Relaxed structures: SiGe5N8

One point defect at a time was put into SiGe5N8: N vacancy (site 5 of 8); Ge vacancy (site 3 of 5). The perfect cell has 28 atoms. Its lattice was held, and the atoms relaxed.

A neutral N vacancy (site 5 of 8) in SiGe5N8 (Pm), 28-atom cell, spin-polarized, relaxed in r2SCAN (VASP):
27
Lattice="0 0 6.1037 7.9657 -0.005 0 3.9785 6.9181 0" pbc="T T T"
Ge 5.425 1.248 0.763
Ge 2.245 1.608 0.763
N 3.92 2.35 0.763
N 6.936 2.348 0.763
Ge 4.089 4.189 0.763
N 6.531 6.719 0.763
Ge 9.698 5.241 2.234
N 5.474 0.187 2.265
N 1.337 2.092 2.289
Si 7.719 2.818 2.288
N 7.974 4.534 2.292
N 5.055 4.644 2.269
Ge 6.559 5.708 2.287
Ge 5.468 1.182 3.815
Ge 2.277 1.632 3.815
N 3.992 2.289 3.815
N 6.933 2.354 3.815
Ge 4.231 4.105 3.815
N 10.514 4.803 3.815
N 6.528 6.722 3.815
N 1.337 2.092 5.341
Si 7.719 2.818 5.341
N 7.974 4.534 5.338
Ge 6.559 5.708 5.343
N 5.474 0.187 5.365
N 5.055 4.644 5.36
Ge 9.698 5.241 5.396

A neutral N vacancy (site 5 of 8) in SiGe5N8 (Pm), 28-atom cell, spin-polarized, relaxed in PBE (VASP):
27
Lattice="0 0 6.1568 8.0337 -0.0033 0 4.014 6.9763 0" pbc="T T T"
Ge 5.475 1.251 0.77
Ge 2.263 1.625 0.77
N 3.958 2.361 0.77
N 6.999 2.366 0.77
Ge 4.144 4.211 0.77
N 6.581 6.777 0.77
Ge 9.777 5.285 2.247
N 5.521 0.189 2.287
N 1.348 2.117 2.308
Si 7.783 2.844 2.308
N 8.037 4.573 2.315
N 5.104 4.68 2.292
Ge 6.615 5.762 2.309
Ge 5.517 1.194 3.848
Ge 2.296 1.654 3.848
N 4.028 2.311 3.848
N 6.997 2.373 3.848
Ge 4.266 4.142 3.848
N 10.601 4.844 3.848
N 6.582 6.786 3.848
N 5.521 0.189 5.409
N 1.348 2.117 5.388
Si 7.783 2.844 5.388
N 8.037 4.573 5.381
N 5.104 4.68 5.404
Ge 9.777 5.285 5.449
Ge 6.615 5.762 5.387

A neutral Ge vacancy (site 3 of 5) in SiGe5N8 (Pm), 28-atom cell, spin-polarized, relaxed in r2SCAN (VASP):
27
Lattice="0 0 6.1037 7.9657 -0.005 0 3.9785 6.9181 0" pbc="T T T"
Ge 5.506 1.205 0.763
Ge 2.325 1.657 0.763
N 6.993 2.325 0.763
N 4.054 2.362 0.763
N 10.315 4.562 0.763
N 6.595 6.735 0.763
N 5.545 0.189 2.29
N 1.378 2.081 2.291
Si 7.761 2.807 2.283
N 7.925 4.526 2.298
N 4.872 4.859 2.288
Ge 9.619 5.266 2.285
Ge 6.509 5.694 2.268
Ge 5.523 1.19 3.815
Ge 2.284 1.615 3.815
N 4.023 2.28 3.815
N 6.974 2.347 3.815
Ge 4.195 4.109 3.815
N 10.442 4.738 3.815
N 6.539 6.712 3.815
N 5.545 0.189 5.339
N 1.378 2.081 5.339
Si 7.761 2.807 5.347
N 7.925 4.526 5.331
N 4.872 4.859 5.342
Ge 9.619 5.266 5.345
Ge 6.509 5.694 5.361

A neutral Ge vacancy (site 3 of 5) in SiGe5N8 (Pm), 28-atom cell, spin-polarized, relaxed in PBE (VASP):
27
Lattice="0 0 6.1568 8.0337 -0.0033 0 4.014 6.9763 0" pbc="T T T"
Ge 5.555 1.24 0.77
Ge 2.33 1.692 0.77
N 4.071 2.351 0.77
N 7.057 2.36 0.77
N 10.458 4.629 0.77
N 6.588 6.797 0.77
N 5.598 0.204 2.306
N 1.377 2.115 2.313
Si 7.819 2.848 2.305
N 7.997 4.581 2.319
N 4.977 4.769 2.286
Ge 9.712 5.32 2.293
Ge 6.545 5.742 2.294
Ge 5.563 1.208 3.848
Ge 2.292 1.635 3.848
N 4.045 2.303 3.848
N 7.03 2.38 3.848
Ge 4.235 4.152 3.848
N 10.541 4.803 3.848
N 6.585 6.778 3.848
N 5.598 0.204 5.39
N 1.377 2.115 5.383
Si 7.819 2.848 5.391
N 7.997 4.581 5.377
N 4.977 4.769 5.41
Ge 9.712 5.32 5.403
Ge 6.545 5.742 5.402
